Relaxed structures: Sr2HfTiO6

Biaxial strain was applied to Sr2HfTiO6 in the (100) plane. Positive strain is tensile. The atoms and the rest of the lattice relaxed, so that the only stress is the imposed one.

Sr2HfTiO6 (Amm2), unstable to distortion according to a learned potential, relaxed in PBE:
{"group": "Amm2", "cell": {"a": 7.997, "b": 5.776, "c": 5.845}, "sites": [["Hf", "2a", 0, 0, 0.4948], ["O", "4c", 0.261, 0, 0.4741], ["O", "4d", 0, 0.2439, 0.2317], ["O", "4e", 0.5, 0.2442, 0.7319], ["Sr", "4c", 0.2608, 0, 0.0225], ["Ti", "2b", 0.5, 0, 0.5272]]}

Sr2HfTiO6 (Amm2), -3% biaxial strain in the (100) plane, relaxed in PBE:
{"group": "Amm2", "cell": {"a": 8.139, "b": 5.603, "c": 5.669}, "sites": [["Hf", "2a", 0, 0, 0.4945], ["O", "4c", 0.2604, 0, 0.486], ["O", "4d", 0, 0.2423, 0.2329], ["O", "4e", 0.5, 0.2492, 0.737], ["Sr", "4c", 0.2617, 0, 0.0101], ["Ti", "2b", 0.5, 0, 0.5156]]}

Sr2HfTiO6 (Amm2), -1.5% biaxial strain in the (100) plane, relaxed in PBE:
{"group": "Cm", "cell": {"a": 5.757, "b": 5.689, "c": 8.067, "beta": 90.0}, "sites": [["Hf", "2a", 0.4943, 0, 0.7471], ["O", "2a", 0.4798, 0, 0.4865], ["O", "2a", 0.4798, 0, 0.0078], ["O", "4b", 0.2329, 0.2436, 0.7472], ["O", "4b", 0.2342, 0.2532, 0.2471], ["Sr", "2a", 0.0161, 0, 0.0083], ["Sr", "2a", 0.0161, 0, 0.4858], ["Ti", "2a", 0.0219, 0.5, 0.2471]]}

Sr2HfTiO6 (Amm2), +1.5% biaxial strain in the (100) plane, relaxed in PBE:
{"group": "Amm2", "cell": {"a": 7.928, "b": 5.863, "c": 5.932}, "sites": [["Hf", "2a", 0, 0, 0.496], ["O", "4c", 0.2613, 0, 0.4689], ["O", "4d", 0, 0.244, 0.2299], ["O", "4e", 0.5, 0.2415, 0.7296], ["Sr", "4c", 0.2603, 0, 0.0289], ["Ti", "2b", 0.5, 0, 0.5318]]}

Sr2HfTiO6 (Amm2), +3% biaxial strain in the (100) plane, relaxed in PBE:
{"group": "Amm2", "cell": {"a": 7.86, "b": 5.949, "c": 6.02}, "sites": [["Hf", "2b", 0.5, 0, 0.5015], ["O", "4c", 0.2384, 0, 0.536], ["O", "4d", 0, 0.239, 0.2729], ["O", "4e", 0.5, 0.2442, 0.7723], ["Sr", "4c", 0.2402, 0, 0.9648], ["Ti", "2a", 0, 0, 0.4643]]}

Sr2HfTiO6 (Amm2), +3% biaxial strain in the (100) plane, other dimensions held, relaxed in PBE:
{"group": "Amm2", "cell": {"a": 7.997, "b": 5.949, "c": 6.02}, "sites": [["Hf", "2b", 0.5, 0, 0.5025], ["O", "4c", 0.2389, 0, 0.5326], ["O", "4d", 0, 0.2401, 0.2758], ["O", "4e", 0.5, 0.243, 0.7738], ["Sr", "4c", 0.2402, 0, 0.9626], ["Ti", "2a", 0, 0, 0.4658]]}
